Relaxed structures from a DFT study of As on O's site in BaTiO3 (R3m)

They can include metastable forms and reference structures, such as a clean host or a free molecule. Learned potentials proposed many of the starting structures, and made any amorphous part.

A periodic cell (AsBa26O77Ti26, atomic moments summing to 0.6 μB), relaxed in r2SCAN:
130
Lattice="-2.8399 11.4772 -4.6628 -8.5196 -1.6396 -9.3255 -5.6797 6.5584 9.3255" pbc="T T T"
O -9.917 4.121 -11.577
O -9.935 8.965 -11.557
Ti -11.35 9.836 -10.594
O -8.397 3.223 -9.389
Ba -8.536 8.188 -9.323
O -12.81 10.702 -9.26
O -9.982 5.719 -9.198
O -11.365 8.163 -9.22
O -9.904 10.658 -9.217
O -7.12 10.669 -9.22
Ti -8.382 1.598 -8.437
Ti -11.393 6.557 -8.231
Ti -8.505 11.458 -8.227
O -8.409 -0.147 -6.972
O -7.028 2.447 -6.965
Ba -8.478 5.047 -7.008
Ba -11.374 9.839 -6.998
Ba -5.693 9.834 -6.976
As -9.911 2.42 -6.862
O -5.694 4.898 -6.905
O -9.916 7.418 -6.89
O -7.122 7.424 -6.901
O -8.515 9.837 -6.897
O -12.75 12.308 -6.879
O -9.95 12.311 -6.862
O -11.518 5.031 -6.833
Ti -5.715 3.27 -5.931
Ti -8.53 8.229 -5.898
Ti -11.373 13.119 -5.868
Ti -11.653 3.492 -5.756
Ba -5.7 6.549 -4.661
Ba -14.209 11.487 -4.664
Ba -8.523 11.487 -4.652
O -5.68 1.608 -4.562
O -7.157 4.092 -4.595
O -4.249 4.118 -4.57
O -8.525 6.541 -4.578
Ba -11.38 6.634 -4.642
O -7.085 9.034 -4.571
O -4.295 9.016 -4.562
O -12.756 9.057 -4.581
O -9.956 9.054 -4.579
O -5.679 11.447 -4.57
O -11.346 11.47 -4.57
O -15.599 13.937 -4.565
O -12.788 13.934 -4.554
O -9.904 13.963 -4.555
Ba -8.435 1.566 -4.491
O -9.986 4.161 -4.538
Ti -8.568 4.92 -3.59
Ti -2.863 4.933 -3.598
Ti -5.676 9.816 -3.58
Ti -11.363 9.865 -3.579
Ti -14.214 14.751 -3.56
Ba -14.204 8.222 -2.399
Ba -11.375 3.276 -2.284
Ba -5.7 3.291 -2.335
O -9.938 5.743 -2.25
O -4.303 5.761 -2.251
O -11.345 8.181 -2.265
Ba -8.526 8.2 -2.336
Ba -2.84 8.197 -2.32
O -12.78 10.695 -2.286
Ba -5.742 12.987 -2.321
Ba -11.361 13.127 -2.323
O -4.231 0.845 -2.226
O -8.522 3.248 -2.23
O -2.849 3.254 -2.237
O -12.762 5.764 -2.242
O -7.082 5.757 -2.242
O -5.696 8.18 -2.248
O -4.243 10.645 -2.243
O -9.924 10.682 -2.244
O -7.145 10.653 -2.233
O -14.193 13.083 -2.234
O -8.518 13.095 -2.233
O -12.757 15.588 -2.226
Ti -11.358 6.559 -1.276
Ti -5.709 6.573 -1.257
Ti -14.183 11.46 -1.265
Ti -2.86 1.665 -1.229
Ti -8.531 11.474 -1.24
Ba -2.886 4.971 -0.075
O -1.324 2.447 0.01
Ba -8.532 4.921 -0.004
O -12.642 7.311 0.029
Ba -5.681 9.847 0
Ba -11.322 9.859 -0.022
Ba -8.562 14.744 0.03
O -4.248 2.495 0.115
O -11.341 4.86 0.09
O -5.686 4.898 0.092
O -9.89 7.394 0.079
O -7.124 7.402 0.087
O -4.257 7.4 0.084
O -8.53 9.822 0.086
O -12.756 12.32 0.09
O -9.971 12.317 0.093
O -7.1 12.295 0.088
O -11.365 14.739 0.095
O -5.806 14.743 0.217
Ti -5.687 3.301 1.095
Ti -8.542 8.211 1.077
Ti -11.361 13.129 1.085
Ti -5.708 13.137 1.081
Ba -11.339 6.538 2.335
Ba -5.766 6.615 2.314
Ba -8.539 11.477 2.33
O -7.131 4.121 2.427
O -8.534 6.535 2.429
O -9.958 9.035 2.417
O -7.096 9.049 2.419
O -4.316 9.078 2.417
O -5.705 11.467 2.429
O -9.939 13.944 2.424
O -8.554 16.364 2.445
O -4.317 4.18 2.467
O -7.157 13.926 2.46
Ti -8.531 4.917 3.415
Ti -5.704 9.868 3.398
Ti -8.533 14.747 3.42
Ba -8.557 8.221 4.653
Ba -8.513 17.997 4.665
O -7.104 5.764 4.767
O -5.714 8.182 4.759
O -7.141 10.683 4.751
O -8.546 13.096 4.761
O -4.346 5.785 4.861
Ti -5.792 6.62 5.807
O -7.124 7.388 7.078

A periodic cell (AsBa26O77Ti26, charge +2, atomic moments summing to 0.6 μB), relaxed in r2SCAN:
130
Lattice="-2.8399 11.4772 -4.6628 -8.5196 -1.6396 -9.3255 -5.6797 6.5584 9.3255" pbc="T T T"
O -9.947 4.122 -11.465
O -9.972 8.965 -11.522
Ti -11.368 9.678 -10.483
Ba -8.539 8.221 -9.26
O -9.993 5.77 -9.174
O -11.393 8.22 -9.211
O -12.841 10.708 -9.218
O -9.929 10.669 -9.195
O -7.141 10.671 -9.194
O -8.886 3.109 -8.662
Ti -8.414 1.14 -8.253
Ti -8.534 11.47 -8.2
Ti -11.417 6.505 -8.146
As -9.768 2.642 -7.105
Ba -5.718 9.836 -6.954
O -8.452 -0.153 -6.935
O -7.014 2.369 -6.855
O -5.716 4.887 -6.875
Ba -8.448 5.207 -6.885
O -9.939 7.462 -6.853
O -7.136 7.469 -6.855
Ba -11.398 9.854 -6.949
O -8.546 9.866 -6.857
O -12.796 12.332 -6.875
O -11.492 5.039 -6.841
O -10.003 12.318 -6.844
Ti -5.739 3.255 -5.883
Ti -11.411 13.134 -5.865
Ti -8.558 8.287 -5.845
Ti -11.66 3.44 -5.668
Ba -2.877 11.314 -4.669
O -11.344 1.71 -4.65
O -7.176 4.105 -4.558
Ba -11.408 6.638 -4.622
Ba -5.716 6.558 -4.629
Ba -14.237 11.486 -4.633
Ba -8.573 11.504 -4.612
Ba -8.477 1.583 -4.522
O -5.689 1.618 -4.507
O -4.255 4.121 -4.526
O -9.996 4.166 -4.536
O -8.555 6.562 -4.52
O -7.137 9.044 -4.529
O -4.335 9.009 -4.541
O -12.801 9.067 -4.522
O -9.998 9.078 -4.537
O -5.727 11.428 -4.539
O -11.423 11.47 -4.497
O -15.616 13.929 -4.546
O -12.821 13.952 -4.533
O -9.934 13.961 -4.524
Ti -8.587 4.933 -3.557
Ti -2.89 4.934 -3.566
Ti -5.732 9.823 -3.555
Ti -14.227 14.776 -3.566
Ti -11.409 9.857 -3.529
Ba -11.392 3.279 -2.284
Ba -5.738 3.295 -2.307
Ba -14.256 8.232 -2.313
Ba -8.568 8.215 -2.296
Ba -2.904 8.175 -2.306
Ba -5.764 13.025 -2.279
Ba -11.389 13.124 -2.287
O -4.264 0.837 -2.189
O -2.861 3.239 -2.188
O -8.557 3.252 -2.203
O -12.787 5.749 -2.229
O -9.966 5.736 -2.223
O -7.126 5.761 -2.213
O -4.348 5.771 -2.231
O -11.371 8.175 -2.243
O -5.738 8.184 -2.217
O -4.263 10.647 -2.2
O -9.969 10.687 -2.191
O -7.17 10.674 -2.199
O -14.227 13.1 -2.215
O -8.549 13.103 -2.202
O -12.776 15.583 -2.201
O -12.883 10.637 -2.091
Ti -11.381 6.554 -1.279
Ti -2.934 1.657 -1.176
Ti -5.785 6.589 -1.231
Ti -8.575 11.47 -1.215
Ti -14.261 11.606 -1.214
Ba -3.034 4.981 -0.089
Ba -8.556 4.931 0.028
O -12.654 7.367 0.011
Ba -5.728 9.835 0.037
Ba -8.579 14.751 0.045
O -1.343 2.275 0.056
O -4.267 2.482 0.131
O -11.39 4.876 0.118
O -5.737 4.894 0.127
O -9.91 7.395 0.112
O -7.142 7.406 0.112
O -4.266 7.433 0.124
Ba -11.405 9.842 0.064
O -8.564 9.836 0.121
O -12.814 12.305 0.143
O -10 12.317 0.122
O -7.098 12.348 0.119
O -11.385 14.727 0.121
Ti -5.743 3.298 1.135
Ti -8.587 8.22 1.111
Ti -11.365 13.133 1.121
Ti -5.703 13.103 1.11
Ba -5.779 6.612 2.35
Ba -11.313 6.516 2.395
O -9.96 9.025 2.449
Ba -8.564 11.473 2.359
O -5.721 11.509 2.428
O -9.953 13.928 2.44
O -7.15 13.969 2.422
O -8.563 16.343 2.449
O -7.141 4.109 2.453
O -4.285 4.186 2.473
O -8.545 6.53 2.457
O -7.099 9.068 2.46
O -4.33 9.097 2.451
Ti -8.542 4.919 3.446
Ti -5.729 9.874 3.438
Ti -8.546 14.731 3.425
Ba -8.577 8.227 4.692
O -7.115 5.76 4.779
O -4.35 5.791 4.813
O -5.733 8.199 4.795
O -7.15 10.696 4.792
O -8.543 13.096 4.777
Ti -5.851 6.651 5.851
O -7.143 7.359 7.08

A periodic cell (AsBa26O77Ti26, charge +5), relaxed in r2SCAN:
130
Lattice="-2.8399 11.4772 -4.6628 -8.5196 -1.6396 -9.3255 -5.6797 6.5584 9.3255" pbc="T T T"
O -9.956 4.129 -11.58
O -9.958 9.03 -11.508
Ti -11.341 9.761 -10.505
O -9.982 5.827 -9.296
Ba -8.481 8.226 -9.292
O -11.371 8.212 -9.209
O -12.822 10.699 -9.194
O -9.939 10.665 -9.207
O -7.133 10.674 -9.207
O -14.217 13.152 -9.159
O -8.953 3.29 -8.712
Ti -11.318 6.608 -8.282
Ti -8.549 11.463 -8.236
Ti -8.192 1.452 -8.015
As -10.277 2.708 -7.444
O -10.97 4.472 -7.077
Ba -5.707 9.829 -6.968
O -8.467 -0.014 -6.883
O -7.065 2.418 -6.891
O -5.655 4.862 -6.872
Ba -8.366 5.084 -6.865
O -9.948 7.363 -6.888
O -7.137 7.44 -6.869
Ba -11.375 9.834 -6.937
O -8.56 9.811 -6.88
O -12.786 12.306 -6.862
O -9.995 12.307 -6.863
O -12.784 7.321 -6.844
Ti -8.55 8.238 -5.891
Ti -11.404 13.101 -5.884
Ti -5.578 3.305 -5.836
Ti -11.449 3.319 -5.338
Ba -5.688 6.587 -4.66
O -4.278 4.085 -4.581
Ba -11.369 6.611 -4.607
O -4.329 9.042 -4.557
O -7.119 9.057 -4.562
Ba -8.595 11.446 -4.628
Ba -2.868 11.422 -4.615
Ba -14.214 11.472 -4.624
Ba -8.498 1.621 -4.545
O -5.701 1.609 -4.543
O -9.983 4.105 -4.504
O -7.169 4.121 -4.541
O -8.556 6.535 -4.516
O -12.802 9.029 -4.514
O -10.014 9.038 -4.545
O -11.414 11.449 -4.507
O -5.684 11.491 -4.546
O -9.959 13.933 -4.533
O -15.621 13.971 -4.525
O -12.831 13.958 -4.533
Ti -2.83 4.948 -3.626
Ti -5.731 9.829 -3.588
Ti -14.209 14.772 -3.551
Ti -8.477 4.972 -3.492
Ti -11.411 9.833 -3.541
Ba -2.888 8.223 -2.363
Ba -5.752 3.286 -2.342
O -4.435 5.815 -2.338
Ba -14.257 8.24 -2.279
Ba -8.582 8.233 -2.314
Ba -11.382 13.106 -2.292
O -4.271 0.802 -2.228
O -8.547 3.244 -2.197
O -2.861 3.2 -2.227
Ba -11.377 3.272 -2.157
O -12.77 5.736 -2.224
O -9.981 5.739 -2.212
O -7.167 5.766 -2.226
O -11.382 8.163 -2.215
O -5.75 8.209 -2.235
O -9.943 10.688 -2.2
O -7.165 10.656 -2.212
O -4.207 10.665 -2.201
Ba -5.751 12.921 -2.19
O -14.205 13.104 -2.227
O -8.507 13.118 -2.215
O -12.698 15.587 -2.203
O -12.883 10.63 -2.1
Ti -11.355 6.54 -1.26
Ti -5.803 6.648 -1.252
Ti -3.053 1.627 -1.191
Ti -8.56 11.471 -1.224
Ti -14.252 11.593 -1.226
Ba -3.143 5.059 -0.38
O -4.341 2.423 0.028
Ba -8.545 4.919 0.041
O -12.82 7.387 0.031
Ba -5.706 9.823 0.035
Ba -11.342 9.871 0.03
O -11.388 4.908 0.145
O -5.73 4.854 0.133
O -9.927 7.395 0.133
O -7.126 7.387 0.084
O -4.251 7.435 0.11
O -8.54 9.813 0.121
O -12.787 12.307 0.13
O -9.973 12.31 0.109
O -11.346 14.725 0.114
Ba -8.55 14.72 0.067
O -7.085 12.322 0.155
O -1.62 2.869 0.668
Ti -5.774 3.215 1.065
Ti -8.547 8.202 1.101
Ti -11.343 13.135 1.094
Ti -5.684 12.996 1.209
O -3.609 4.015 2.27
Ba -5.673 6.549 2.333
Ba -8.513 11.471 2.34
Ba -11.248 6.497 2.409
O -8.469 6.516 2.449
O -7.05 9.017 2.445
O -5.666 11.455 2.43
O -9.925 13.953 2.421
O -8.526 16.383 2.443
O -7.011 4.107 2.478
O -9.95 9.008 2.454
O -7.135 13.957 2.467
Ti -8.468 4.914 3.444
Ti -8.529 14.757 3.414
Ti -5.674 9.763 3.459
O -4.326 5.778 4.723
Ba -8.535 8.192 4.692
O -8.547 13.089 4.741
O -7.082 5.772 4.821
O -5.705 8.204 4.808
O -7.158 10.675 4.754
Ti -5.834 6.651 5.92
O -7.085 7.408 7.161

A periodic cell (AsBa26O77Ti26, charge +4, atomic moments summing to 0.8 μB), relaxed in r2SCAN:
130
Lattice="-2.8399 11.4772 -4.6628 -8.5196 -1.6396 -9.3255 -5.6797 6.5584 9.3255" pbc="T T T"
Ba -11.337 9.77 -13.928
O -9.944 4.11 -11.591
O -9.977 9.154 -11.515
Ti -11.364 9.675 -10.335
O -8.505 3.267 -9.371
Ba -8.485 8.215 -9.268
O -9.96 5.761 -9.185
O -11.343 8.216 -9.222
O -12.755 10.699 -9.191
O -9.893 10.691 -9.167
O -7.08 10.671 -9.188
Ti -8.398 1.579 -8.74
Ti -8.431 11.456 -8.188
Ti -11.333 6.433 -8.117
O -8.755 0.39 -6.894
O -7.503 2.535 -6.89
O -11.287 4.873 -6.893
Ba -8.455 5.119 -6.938
O -12.78 7.381 -6.874
O -9.905 7.422 -6.86
O -7.105 7.414 -6.857
Ba -11.326 9.833 -6.876
O -8.479 9.828 -6.859
Ba -5.647 9.83 -6.937
O -12.829 12.261 -6.858
O -5.718 4.886 -6.845
O -9.913 12.299 -6.706
As -9.202 2.093 -6.593
Ti -8.494 8.26 -5.861
Ti -5.546 3.408 -5.692
Ti -11.495 3.369 -5.561
Ti -11.228 13.178 -5.61
O -11.3 1.661 -4.598
O -9.908 4.064 -4.59
O -4.276 4.11 -4.571
Ba -11.327 6.601 -4.619
Ba -5.643 6.6 -4.603
O -12.713 9.05 -4.553
Ba -14.147 11.499 -4.623
Ba -8.475 11.479 -4.574
O -5.671 1.606 -4.498
O -7.115 4.075 -4.505
O -8.492 6.507 -4.525
O -7.051 9.028 -4.526
O -4.256 9.034 -4.512
O -9.919 9.05 -4.53
O -5.644 11.444 -4.534
O -11.333 11.477 -4.483
O -12.765 13.941 -4.474
O -9.901 13.948 -4.477
O -15.569 13.959 -4.516
Ba -8.345 1.56 -4.058
Ti -8.451 4.967 -3.5
Ti -2.705 5.016 -3.474
Ti -5.653 9.843 -3.548
Ti -11.293 9.855 -3.503
Ti -14.162 14.785 -3.518
Ba -14.156 8.23 -2.482
O -9.905 5.708 -2.251
Ba -8.485 8.213 -2.286
Ba -2.809 8.204 -2.277
Ba -5.771 12.996 -2.262
O -4.211 0.817 -2.215
O -2.839 3.237 -2.238
Ba -11.306 3.258 -2.213
Ba -5.637 3.313 -2.229
O -12.709 5.735 -2.234
O -7.061 5.74 -2.215
O -4.263 5.752 -2.192
O -11.318 8.16 -2.23
O -5.648 8.169 -2.185
O -12.788 10.702 -2.22
O -9.913 10.662 -2.179
O -7.109 10.66 -2.185
O -4.202 10.722 -2.177
O -14.205 13.128 -2.186
Ba -11.297 13.143 -2.227
O -8.497 13.087 -2.178
O -12.728 15.609 -2.18
O -8.495 3.233 -2.085
Ti -11.294 6.523 -1.282
Ti -2.888 1.674 -1.219
Ti -5.645 6.588 -1.207
Ti -8.471 11.482 -1.155
Ti -14.079 11.557 -1.196
O -1.371 2.444 -0.054
Ba -2.839 4.944 0.007
O -12.617 7.299 0.033
O -4.23 2.464 0.117
O -11.307 4.875 0.124
Ba -8.477 4.942 0.066
O -9.869 7.379 0.112
O -7.094 7.387 0.137
O -4.213 7.383 0.141
O -8.51 9.811 0.149
Ba -5.683 9.823 0.06
Ba -11.272 9.877 0.056
O -12.77 12.302 0.101
O -7.066 12.306 0.119
O -11.334 14.724 0.145
Ba -8.502 14.734 0.08
O -5.639 4.871 0.162
O -9.957 12.309 0.159
Ti -8.506 8.185 1.105
Ti -5.577 3.342 1.22
Ti -5.587 13.104 1.207
Ti -11.294 13.157 1.166
O -4.13 4.093 2.437
Ba -11.342 6.574 2.408
Ba -5.683 6.579 2.391
Ba -8.476 11.485 2.375
O -5.659 11.454 2.424
O -7.054 4.128 2.479
O -8.504 6.542 2.477
O -10.078 9.021 2.471
O -7.065 9.037 2.466
O -9.915 13.943 2.457
O -7.117 13.963 2.452
O -8.493 16.374 2.476
Ti -5.649 9.836 3.424
Ti -8.483 4.935 3.453
Ti -8.476 14.76 3.46
Ba -8.506 8.228 4.682
O -4.24 5.737 4.785
O -7.038 5.752 4.802
O -5.648 8.158 4.775
O -7.117 10.687 4.773
O -8.512 13.1 4.783
Ti -5.786 6.626 5.885
O -7.073 7.375 7.074

A periodic cell (AsBa26O77Ti26, charge +3), relaxed in r2SCAN:
130
Lattice="-2.8399 11.4772 -4.6628 -8.5196 -1.6396 -9.3255 -5.6797 6.5584 9.3255" pbc="T T T"
O -9.987 9.081 -11.528
Ti -11.38 9.883 -10.567
O -8.519 3.266 -9.263
Ba -8.52 8.22 -9.309
O -9.981 5.742 -9.244
O -11.376 8.164 -9.228
O -12.832 10.689 -9.204
O -9.956 10.683 -9.222
O -7.153 10.681 -9.225
O -14.233 13.113 -9.009
Ti -8.441 1.608 -8.349
Ti -11.341 6.588 -8.284
Ti -8.548 11.48 -8.242
As -10.698 2.955 -7.132
Ba -8.419 5.041 -6.973
Ba -11.375 9.821 -6.973
Ba -5.728 9.831 -6.974
O -8.597 0.056 -6.891
O -7.209 2.496 -6.899
O -11.2 4.701 -6.902
O -5.706 4.886 -6.905
O -9.953 7.366 -6.899
O -7.154 7.404 -6.894
O -8.557 9.807 -6.896
O -9.982 12.307 -6.89
O -12.772 12.292 -6.845
Ti -5.721 3.276 -5.924
Ti -8.561 8.225 -5.9
Ti -11.385 13.094 -5.894
Ti -11.467 3.297 -5.024
Ba -5.703 6.575 -4.674
Ba -8.546 11.462 -4.654
Ba -8.511 1.629 -4.577
O -5.724 1.619 -4.57
O -4.285 4.106 -4.621
Ba -11.374 6.609 -4.624
O -12.774 9.037 -4.569
O -9.982 9.029 -4.572
O -7.113 9.03 -4.568
O -4.32 9.025 -4.553
O -5.706 11.449 -4.564
Ba -14.222 11.477 -4.627
Ba -2.871 11.468 -4.632
O -7.185 4.122 -4.548
O -8.562 6.517 -4.544
O -11.364 11.459 -4.547
O -9.901 13.943 -4.549
O -15.617 13.965 -4.514
O -12.819 13.957 -4.515
O -9.992 4.116 -4.35
Ti -2.877 4.921 -3.691
Ti -11.393 9.848 -3.577
Ti -5.717 9.83 -3.587
Ti -8.448 4.992 -3.464
Ti -14.209 14.757 -3.499
Ba -5.72 3.275 -2.351
Ba -14.228 8.227 -2.354
Ba -2.858 8.226 -2.354
O -2.872 3.215 -2.317
O -4.404 5.798 -2.347
Ba -8.555 8.231 -2.322
O -15.589 10.705 -2.316
Ba -5.725 12.984 -2.298
Ba -11.372 13.126 -2.312
O -4.259 0.83 -2.226
O -8.527 3.246 -2.175
O -12.783 5.769 -2.209
O -9.971 5.767 -2.191
O -7.146 5.755 -2.225
O -11.373 8.181 -2.237
O -5.734 8.192 -2.23
O -12.809 10.692 -2.242
O -9.921 10.693 -2.23
O -7.139 10.681 -2.224
O -4.241 10.68 -2.216
O -14.212 13.131 -2.205
O -8.498 13.126 -2.224
O -12.74 15.601 -2.208
Ba -11.387 3.288 -2.033
Ti -11.368 6.56 -1.256
Ti -2.917 1.662 -1.216
Ti -5.717 6.621 -1.237
Ti -14.207 11.488 -1.248
Ti -8.546 11.479 -1.244
Ba -2.964 4.981 -0.432
Ba -8.534 4.923 0.047
Ba -5.697 9.818 0.011
Ba -11.359 9.863 -0.011
O -4.258 2.473 0.081
O -1.395 2.482 0.079
O -11.376 4.903 0.149
O -5.675 4.875 0.106
O -12.778 7.39 0.075
O -9.925 7.402 0.108
O -7.128 7.381 0.089
O -4.256 7.378 0.072
O -8.529 9.815 0.098
O -12.767 12.329 0.094
O -9.972 12.322 0.091
O -7.084 12.323 0.126
O -11.358 14.745 0.099
Ba -8.578 14.722 0.053
Ti -5.721 3.247 1.056
Ti -8.539 8.187 1.073
Ti -11.368 13.139 1.076
Ti -5.704 12.964 1.215
Ba -5.653 6.528 2.344
Ba -8.558 11.458 2.316
O -8.51 6.533 2.432
Ba -11.361 6.559 2.352
O -10.031 9.023 2.417
O -7.083 9.019 2.422
O -4.292 8.962 2.449
O -5.686 11.45 2.417
O -9.945 13.953 2.412
O -7.048 4.125 2.454
O -3.92 4.099 2.488
O -7.154 13.938 2.476
O -8.556 16.387 2.455
Ti -8.505 4.934 3.429
Ti -5.706 9.749 3.442
Ti -8.559 14.75 3.418
Ba -8.579 8.202 4.652
O -7.16 10.68 4.703
O -8.566 13.096 4.721
O -7.133 5.776 4.795
O -4.44 5.844 4.822
O -5.742 8.221 4.773
Ti -5.852 6.627 5.871
O -7.136 7.387 7.101

A periodic cell (AsBa12O35Ti12, charge +5), relaxed in r2SCAN:
60
Lattice="-5.6797 6.5584 -4.6628 2.8399 8.198 4.6628 5.6797 6.5584 -4.6628" pbc="T T T"
O -2.79 9.746 -6.927
Ba 0.043 9.854 -6.926
O 2.816 9.854 -6.93
O -1.414 12.304 -6.937
O 1.394 12.332 -6.945
Ti 2.879 8.347 -5.893
Ti -2.659 8.21 -5.814
Ti 0.08 13.069 -5.703
Ba 2.802 11.491 -4.704
O -0.029 11.553 -4.653
O -2.862 6.549 -4.597
Ba 0.105 6.537 -4.619
O 2.835 6.459 -4.555
Ba -5.639 6.568 -4.629
O -4.206 9.028 -4.621
O -1.401 8.993 -4.628
O 4.236 9.038 -4.59
O 1.394 9.065 -4.574
Ba -2.793 11.482 -4.621
O 1.462 13.891 -4.571
O 4.254 13.984 -4.601
O 2.824 16.372 -4.602
O 1.481 18.871 -4.576
Ba 0.182 16.24 -4.411
Ti 5.748 9.6 -3.67
Ti 2.964 14.845 -3.577
Ti 0.02 9.687 -3.469
Ti 3.064 4.981 -3.437
Ti -2.828 5.127 -3.379
Ba 5.928 13.549 -2.354
Ba 0.077 3.276 -2.304
O 1.389 5.67 -2.307
O -1.469 5.765 -2.314
Ba 2.83 8.121 -2.305
Ba -2.79 8.204 -2.281
O -0.018 8.233 -2.338
O 5.698 8.291 -2.324
O -1.62 10.669 -2.264
O 3.349 12.571 -2.336
O -2.811 13.146 -2.291
Ba -0.015 13.111 -2.309
O -1.425 15.551 -2.323
O 4.249 15.602 -2.274
O 1.295 10.678 -2.244
O 6.267 10.963 -2.192
O 1.465 15.455 -2.206
As 4.511 11.173 -1.934
Ti 0.129 6.447 -1.077
Ti -2.682 11.634 -1.041
Ti 2.354 11.324 -0.907
O 4.386 11.851 -0.28
O -0.073 4.904 -0.005
O 1.419 7.338 -0.035
O 4.269 7.432 0.046
Ba -0.094 9.781 0.036
O 2.704 9.795 0.05
O -1.408 12.293 0.029
O 1.367 12.375 0.1
Ti 3.019 8.199 1.207
O 1.433 9.18 2.44

A periodic cell (AsBa12O35Ti12, charge +5), relaxed in r2SCAN:
60
Lattice="-5.6797 6.5584 -4.6628 2.8399 8.198 4.6628 5.6797 6.5584 -4.6628" pbc="T T T"
O 1.327 12.309 -7.058
O 1.454 17.193 -6.952
O -2.818 9.755 -6.891
O 2.829 9.784 -6.948
O -1.431 12.28 -6.889
O 0.003 14.736 -6.876
Ti -0.146 13.079 -5.797
Ba 2.591 11.524 -5.025
O -2.848 6.512 -4.627
O -4.252 8.982 -4.623
O -1.405 8.984 -4.609
O 1.365 9.03 -4.638
O -0.052 11.463 -4.615
O -1.423 13.932 -4.624
O 1.473 13.92 -4.573
O 4.264 13.989 -4.641
Ba 0.058 16.359 -4.604
O 2.855 16.36 -4.625
O 2.783 6.466 -4.5
O 4.281 9.01 -4.43
O 5.073 11.418 -4.019
Ti -0.085 9.745 -3.686
Ti 2.885 14.789 -3.651
Ti 5.85 9.526 -3.474
As 3.986 11.145 -2.617
O 2.217 10.651 -2.439
Ba 0.045 13.079 -2.356
Ba 2.802 17.988 -2.384
O -1.405 5.789 -2.27
Ba 2.781 8.06 -2.312
Ba -2.828 8.167 -2.336
O 0.031 8.243 -2.295
O -1.364 10.655 -2.263
O 3.308 12.774 -2.266
O -2.766 13.077 -2.282
O -1.364 15.529 -2.284
O 1.462 15.488 -2.271
O 4.31 15.57 -2.257
Ba 5.904 13.321 -2.206
Ba -0.042 3.29 -2.101
O 1.318 5.711 -2.066
Ti -0.076 6.683 -1.295
Ti -2.762 11.419 -1.281
Ti 0.021 16.309 -1.323
Ti 5.632 16.441 -1.233
Ti 2.742 11.5 -0.565
Ba 2.815 4.893 0.011
O -1.43 12.276 0.03
Ba 2.868 14.746 0.002
Ba 8.476 14.698 -0.005
O 1.463 7.4 0.141
Ba -0.028 9.805 0.069
O 1.318 12.307 0.079
O 7.028 12.294 0.096
O 2.826 9.831 0.164
O 4.194 12.254 0.256
Ti -0.191 13.211 1.083
Ti 2.841 8.121 1.188
Ti 5.744 13.089 1.17
O 1.447 9.061 2.469

A periodic cell (AsBa12O35Ti12, charge +5), relaxed in r2SCAN:
60
Lattice="-5.6797 6.5584 -4.6628 2.8399 8.198 4.6628 5.6797 6.5584 -4.6628" pbc="T T T"
O 1.297 12.327 -7.073
O 2.802 9.799 -6.962
O 1.426 17.208 -6.965
O -2.853 9.764 -6.904
O -1.457 12.292 -6.904
O -0.034 14.757 -6.893
Ti -0.161 13.077 -5.825
Ba 2.553 11.521 -5.047
O 4.245 14.004 -4.663
O -1.441 8.987 -4.627
O 1.339 9.045 -4.638
O -0.081 11.47 -4.63
O 1.454 13.928 -4.593
Ba 0.035 16.373 -4.618
O 2.83 16.373 -4.644
O 2.756 6.486 -4.504
O 4.248 9.022 -4.455
O 5.045 11.44 -4.043
Ti -0.126 9.745 -3.704
Ti 2.866 14.777 -3.664
Ti 5.803 9.534 -3.502
As 3.967 11.245 -2.63
Ba -2.85 8.175 -2.351
O 2.226 10.694 -2.446
Ba 0.023 13.079 -2.378
Ba 2.776 17.984 -2.404
O -1.421 5.797 -2.281
Ba 2.759 8.088 -2.321
O 0.01 8.256 -2.311
O -1.391 10.662 -2.275
O 3.262 12.856 -2.338
O -2.784 13.096 -2.301
O -1.393 15.537 -2.301
O 1.429 15.496 -2.285
O 4.285 15.583 -2.27
Ba 5.91 13.355 -2.209
Ba -0.067 3.296 -2.133
O 1.297 5.716 -2.097
Ti -0.097 6.69 -1.308
Ti -2.801 11.405 -1.291
Ti -0.005 16.312 -1.337
Ti 5.614 16.447 -1.251
Ti 2.717 11.49 -0.587
O 1.391 2.435 0.029
Ba 2.785 4.901 0.006
O 4.238 7.387 0.022
O -1.455 12.288 0.016
O -0.035 14.716 0.025
Ba 8.446 14.706 -0.03
Ba 2.842 14.756 -0.02
O 1.44 7.404 0.121
Ba -0.053 9.811 0.052
O 1.297 12.311 0.055
O 6.998 12.307 0.085
O 2.801 9.844 0.151
O 4.165 12.269 0.217
Ti -0.214 13.205 1.062
Ti 2.84 8.104 1.167
Ti 5.707 13.103 1.155
O 1.418 9.086 2.46
